Relaxed structures: LaOF

Films of LaOF with (110) faces were cut to different thicknesses. Each has the bulk's composition, and bare surfaces. The in-plane lattice was held at the bulk's, and all atoms relaxed.

The (110) surface of LaOF (F-43m), 4.1 Å film, relaxed in PBE (VASP):
6
Lattice="5.7643 0 0 0 4.076 0 0 0 15.038" pbc="T T F"
F 4.281 0 6.226
O 1.573 0 6.775
La 2.793 2.038 6.796
La 5.675 0 8.242
O 4.455 2.038 8.263
F 1.399 2.038 8.812

The (110) surface of LaOF (F-43m), 6.1 Å film, relaxed in PBE (VASP):
9
Lattice="5.7643 0 0 0 4.076 0 0 0 17.0761" pbc="T T F"
F 4.368 0 6.316
La 2.809 2.038 6.641
O 1.639 0 6.763
La 5.725 0 8.538
F 1.288 2.038 8.538
O 4.176 2.038 8.538
O 1.639 0 10.313
La 2.809 2.038 10.435
F 4.368 0 10.76

The (110) surface of LaOF (F-43m), 8.2 Å film, relaxed in PBE (VASP):
12
Lattice="5.7643 0 0 0 4.076 0 0 0 19.1141" pbc="T T F"
F 4.364 0 6.244
La 2.832 2.038 6.688
O 1.635 0 6.776
La 5.701 0 8.37
O 4.276 2.038 8.426
F 1.367 2.038 8.654
F 4.249 0 10.46
O 1.394 0 10.689
La 2.819 2.038 10.744
O 4.517 2.038 12.338
La 5.714 0 12.426
F 1.482 2.038 12.871

The (110) surface of LaOF (F-43m), 10.2 Å film, relaxed in PBE (VASP):
15
Lattice="5.7643 0 0 0 4.076 0 0 0 21.1521" pbc="T T F"
F 4.393 0 6.272
La 2.851 2.038 6.667
O 1.665 0 6.786
La 5.732 0 8.449
O 4.238 2.038 8.485
F 1.342 2.038 8.59
O 1.429 0 10.576
F 4.315 0 10.576
La 2.81 2.038 10.576
F 1.342 2.038 12.562
La 5.732 0 12.703
O 4.238 2.038 12.667
O 1.665 0 14.366
La 2.851 2.038 14.485
F 4.393 0 14.88
